C2H10N2OSe3W (P21/c)

This crystal was built from C2H10N2OS3W (P21/c) by replacing S by Se.

How was it computed?
VASP relaxed the cell in HSE06+D3, with PBE PAW potentials (H, C, N, O, Se, W_sv), a 520 eV cutoff, Gaussian smearing of 0.02 eV, 25% exact exchange screened at 0.2 1/Å, and energies, forces and stresses corrected to twice the k-points along each axis by r2SCAN's change. That geometry also served for G0W0@r2SCAN (VASP).

Computing times, on virtual CPUs of a shared AMD EPYC server
Method | k-points | One run
HSE06+D3 (VASP) | 2×2×2 | not given
r2SCAN+D3(BJ) (our DFT code) | 3×2×2 | 64 s on 4 CPUs
rSCAN (VASP) | 3×2×2 | not given
MN12-SX (VASP) | 2×1×1 | not given
G0W0@r2SCAN (VASP) | 2×1×1 | not given
One run is the wall time to compute the 76-atom cell from scratch, at fixed geometry with those k-points, plus any analysis of its bands, orbitals and charges, which differs between methods. Semilocal runs correct the energies, forces and stresses of HSE06+D3 (VASP) for a coarse k-mesh, and a single run's time leaves them out.

The G0W0@r2SCAN gap is rough, as its basis and k-mesh aren't fully converged. Spin-orbit coupling is left out of the properties listed below, though the crystal holds W. HSE06+D3 (VASP): In tests on layered crystals, this functional mostly had a layer's own lattice within 1%, but put the layers 2 to 3% too far apart. The HSE06+D3 k-mesh is coarse, which can put its gap about 0.05 eV off.

Where are the atoms?
data_C2H10N2OSe3W
_symmetry_space_group_name_H-M 'P21/c'
_symmetry_Int_Tables_number 14
_cell_length_a 8.901
_cell_length_b 10.921
_cell_length_c 13.114
_cell_angle_alpha 90
_cell_angle_beta 131.92
_cell_angle_gamma 90
loop_
_atom_site_label
_atom_site_fract_x
_atom_site_fract_y
_atom_site_fract_z
H1 0.241 0.644 0.1237
H2 0.2127 0.7371 0.2109
H3 0.7263 0.0879 0.2448
H4 0.4865 0.061 0.3569
H5 0.2505 0.0113 0.2423
H6 0.2978 0.162 0.281
H7 0.449 0.2264 0.0879
H8 0.4757 0.2824 0.2259
H9 0.1922 0.1278 0.0618
H10 0.3796 0.0148 0.1327
C1 0.4886 0.2012 0.1837
C2 0.3452 0.1023 0.1533
N1 0.7034 0.1639 0.2797
N2 0.3452 0.0839 0.2652
O1 0.1336 0.8755 0.224
Se1 0.2967 0.382 0.337
Se2 0.1952 0.0381 0.465
Se3 0.8377 0.1916 0.0625
W1 0.0537 0.8719 0.3164

What does the calculation predict?
Property | HSE06+D3 | G0W0@r2SCAN
Band gap (eV) | 2.87 | 3.86
Volume per atom (Å³) | 12.48 | n/a

In HSE06+D3 the gap is nearly direct; the valence edge is mainly Se p. rVV10 in our DFT code disagrees on the band gap, giving 1.87 eV. OFR2 in the program VASP has no result, as it failed a test of convergence.

What is known of its stability?
At 0 K, rVV10 in our DFT code finds no imaginary vibration at the zone centre.